Relaxed structures: HfZrSe2Te2

Biaxial strain was applied to a sheet of HfZrSe2Te2 in its plane. Positive strain is tensile. Only the atoms relaxed in the strained cells.

A sheet of HfZrSe2Te2, +1.2% biaxial strain in its plane, relaxed in PBE (VASP):
6
Lattice="3.9206 0 0 0 6.7874 0 0 0 16.4074" pbc="T T F"
Te 1.96 1.124 6.537
Te 0 4.529 6.539
Hf 0 0.005 8.386
Zr 1.96 3.396 8.406
Se 1.96 5.685 9.845
Se 0 2.23 9.861

A sheet of HfZrSe2Te2, +2.4% biaxial strain in its plane, relaxed in PBE (VASP):
6
Lattice="3.967 0 0 0 6.8679 0 0 0 16.4074" pbc="T T F"
Te 1.984 1.14 6.558
Te 0 4.582 6.564
Hf 0 0.003 8.383
Zr 1.984 3.434 8.41
Se 0 2.257 9.837
Se 1.984 5.754 9.821

A sheet of HfZrSe2Te2, +3.6% biaxial strain in its plane, relaxed in PBE (VASP):
6
Lattice="4.0135 0 0 0 6.9484 0 0 0 16.4074" pbc="T T F"
Te 2.007 1.155 6.579
Te 0 4.635 6.587
Hf 0 0.002 8.381
Zr 2.007 3.474 8.416
Se 0 2.282 9.814
Se 2.007 5.823 9.797
